Relaxed structures: Au2GeBi2

Films of Au2GeBi2 with (010) faces were cut to different thicknesses. Each has the bulk's composition, and bare surfaces. Indices refer to the conventional cell of the ordered crystal (P-1). The in-plane lattice was held at the bulk's, and all atoms relaxed.

Au2GeBi2 (P-1), relaxed in r2SCAN:
{"group": "P-1", "cell": {"a": 4.318, "b": 6.659, "c": 9.071, "alpha": 89.46, "beta": 77.34, "gamma": 72.79}, "sites": [["Au", "2i", 0.1357, 0.8738, 0.6103], ["Au", "2i", 0.1917, 0.2713, 0.9471], ["Bi", "2i", 0.1973, 0.3108, 0.5918], ["Bi", "2i", 0.4864, 0.5944, 0.8087], ["Ge", "2i", 0.1737, 0.9551, 0.1245]]}

The (010) surface of Au2GeBi2 (P-1), 6.0 Å film, relaxed in PBEsol:
10
Lattice="4.2301 0.0004 0 -1.9955 9.0342 0 0 0 17.6001" pbc="T T F"
Bi 0.242 5.591 6.67
Bi 0.154 1.956 7.18
Au 0.279 8.928 7.354
Ge 2.385 7.515 7.688
Au 2.339 4.081 8.001
Au 0.227 5.091 9.599
Ge 0.181 1.657 9.912
Au 2.287 0.244 10.246
Bi 2.412 7.216 10.42
Bi 2.324 3.581 10.93

The (010) surface of Au2GeBi2 (P-1), 12.0 Å film, relaxed in PBEsol:
20
Lattice="4.2301 0.0004 0 -1.9955 9.0342 0 0 0 23.6038" pbc="T T F"
Bi 0.595 2.129 6.576
Bi 0.622 5.363 7.049
Au 1.365 8.42 7.333
Au 2.69 3.616 7.836
Ge -0.752 7.83 8.565
Ge 3.19 1.358 9.035
Au -0.536 5.496 9.737
Au 1.068 0.654 10.461
Bi 1.542 3.666 10.744
Bi 1.272 7.463 11.048
Bi 3.574 1.778 12.556
Bi -0.925 5.574 12.86
Au -0.451 8.587 13.143
Au 1.153 3.745 13.867
Ge 1.657 7.883 14.569
Ge 1.369 1.41 15.038
Au 2.157 5.625 15.768
Au 3.482 0.821 16.271
Bi -0.006 3.878 16.554
Bi 0.022 7.112 17.028

The (010) surface of Au2GeBi2 (P-1), 12.0 Å film, relaxed in r2SCAN:
20
Lattice="4.3243 -0.065 0 -2.1795 8.8809 0 0 0 23.6038" pbc="T T F"
Bi 0.521 1.91 6.354
Bi 0.638 5.033 6.657
Au 1.306 8.037 7.241
Au 2.693 3.329 7.61
Ge -0.858 7.537 8.397
Ge 3.2 1.137 8.944
Au -0.318 5.247 9.412
Au 0.977 0.376 10.321
Bi 1.819 3.548 10.575
Bi 0.901 7.195 11.194
Bi -0.414 1.848 12.41
Bi -1.331 5.495 13.029
Au -0.489 8.666 13.283
Au 0.805 3.796 14.192
Ge 1.612 7.841 14.66
Ge 1.346 1.505 15.207
Au 2.119 5.649 15.994
Au 3.506 0.94 16.363
Bi -0.151 4.01 16.947
Bi -0.034 7.132 17.25

The (010) surface of Au2GeBi2 (P-1), 18.0 Å film, relaxed in PBEsol:
30
Lattice="4.2301 0.0004 0 -1.9955 9.0342 0 0 0 29.6075" pbc="T T F"
Bi 0.59 2.067 6.57
Bi 0.644 5.295 7.014
Au 1.331 8.358 7.299
Au 2.698 3.555 7.838
Ge -0.785 7.792 8.53
Ge 3.169 1.29 9.029
Au -0.533 5.466 9.688
Au 1.037 0.58 10.433
Bi 1.572 3.644 10.697
Bi 1.267 7.353 11.083
Bi 3.519 1.747 12.503
Bi -0.976 5.505 12.927
Au -0.537 8.531 13.084
Au 1.092 3.641 13.905
Ge 1.582 7.988 14.564
Ge 1.315 1.321 15.044
Au 1.805 5.668 15.703
Au 3.434 0.778 16.524
Bi -0.357 3.804 16.68
Bi -0.622 7.562 17.104
Bi 1.631 1.956 18.524
Bi 1.325 5.665 18.91
Au 1.86 8.729 19.175
Au -0.8 3.842 19.919
Ge -0.271 8.019 20.579
Ge 3.683 1.518 21.077
Au 0.199 5.755 21.77
Au 1.567 0.951 22.309
Bi 2.253 4.014 22.594
Bi 2.307 7.242 23.037

The (010) surface of Au2GeBi2 (P-1), 18.0 Å film, relaxed in r2SCAN:
30
Lattice="4.3243 -0.065 0 -2.1795 8.8809 0 0 0 29.6075" pbc="T T F"
Bi 0.603 1.816 6.146
Bi 0.735 4.912 6.503
Au 1.39 7.959 7.057
Au 2.784 3.192 7.461
Ge -0.778 7.462 8.217
Ge 3.21 1.01 8.797
Au -0.332 5.156 9.23
Au 0.982 0.27 10.177
Bi 1.82 3.421 10.359
Bi 0.945 7.041 11.036
Bi 3.766 1.593 12.243
Bi -1.263 5.281 12.795
Au -0.579 8.43 13.115
Au 0.822 3.542 13.975
Ge 1.571 7.808 14.52
Ge 1.247 1.267 15.088
Au 1.996 5.533 15.632
Au 3.397 0.645 16.493
Bi -0.243 3.859 16.812
Bi -0.948 7.482 17.365
Bi 1.874 2.034 18.572
Bi 0.998 5.654 19.248
Au 1.836 8.805 19.43
Au 3.15 3.919 20.377
Ge -0.392 8.065 20.811
Ge 3.596 1.613 21.39
Au 0.034 5.882 22.146
Au 1.428 1.116 22.55
Bi 2.083 4.162 23.105
Bi 2.215 7.259 23.461
